Relaxed structures: W

One point defect at a time was put into pure W: W vacancy; O interstitial. The perfect cell has 32 atoms. Its lattice was held, and the atoms relaxed.

A neutral O interstitial in W (Im-3m), 32-atom cell, relaxed in PBE (VASP):
{"group": "I-42m", "cell": {"a": 9.007, "c": 12.738}, "sites": [["O", "2a", 0, 0, 0], ["W", "8i", 0.1229, 0.1229, 0.5622], ["W", "8i", 0.1252, 0.1252, 0.3129], ["W", "8i", 0.1256, 0.1256, 0.8094], ["W", "8i", 0.139, 0.139, 0.0673], ["W", "16j", 0.1218, 0.3729, 0.6887], ["W", "16j", 0.1245, 0.3753, 0.9372]]}
